Relaxed structures: IrCoSi4

One point defect at a time was put into IrCoSi4: Si vacancy (10-fold site); Si-on-Co antisite; Co interstitial. The perfect cell has 24 atoms. Its lattice was held, and the atoms relaxed.

A neutral Si vacancy (10-fold site) in IrCoSi4 (R-3m), 24-atom cell, relaxed in PBEsol (VASP):
{"group": "R3m", "cell": {"a": 7.706, "c": 19.388}, "sites": [["Co", "3a", 0, 0, 0.4956], ["Co", "9b", 0.1688, 0.3375, 0.834], ["Ir", "3a", 0, 0, 0.0097], ["Ir", "9b", 0.1697, 0.3394, 0.331], ["Si", "3a", 0, 0, 0.134], ["Si", "3a", 0, 0, 0.3792], ["Si", "3a", 0, 0, 0.6115], ["Si", "9b", 0.0062, 0.5031, 0.3848], ["Si", "9b", 0.0092, 0.5046, 0.6176], ["Si", "9b", 0.1681, 0.3362, 0.4624], ["Si", "9b", 0.1685, 0.3369, 0.2033]]}

A neutral Si-on-Co antisite in IrCoSi4 (R-3m), 24-atom cell, relaxed in PBEsol (VASP):
{"group": "R-3m", "cell": {"a": 7.706, "c": 19.388}, "sites": [["Co", "9d", 0, 0.5, 0.5], ["Ir", "3a", 0, 0, 0], ["Ir", "9e", 0, 0.5, 0], ["Si", "3b", 0, 0, 0.5], ["Si", "6c", 0, 0, 0.1266], ["Si", "6c", 0, 0, 0.375], ["Si", "18h", 0.003, 0.5015, 0.6178], ["Si", "18h", 0.0222, 0.5111, 0.8736]]}

A neutral Co interstitial in IrCoSi4 (R-3m), 24-atom cell, relaxed in PBEsol (VASP):
{"group": "R3m", "cell": {"a": 7.706, "c": 19.388}, "sites": [["Co", "3a", 0, 0, 0.4981], ["Co", "3a", 0, 0, 0.7556], ["Co", "9b", 0.0019, 0.501, 0.4993], ["Ir", "3a", 0, 0, 0.9977], ["Ir", "9b", 0.1714, 0.3427, 0.3353], ["Si", "3a", 0, 0, 0.129], ["Si", "3a", 0, 0, 0.3809], ["Si", "3a", 0, 0, 0.6111], ["Si", "3a", 0, 0, 0.8749], ["Si", "9b", 0.0112, 0.5056, 0.1303], ["Si", "9b", 0.1673, 0.3346, 0.2038], ["Si", "9b", 0.1693, 0.3386, 0.9499], ["Si", "9b", 0.1735, 0.347, 0.716]]}
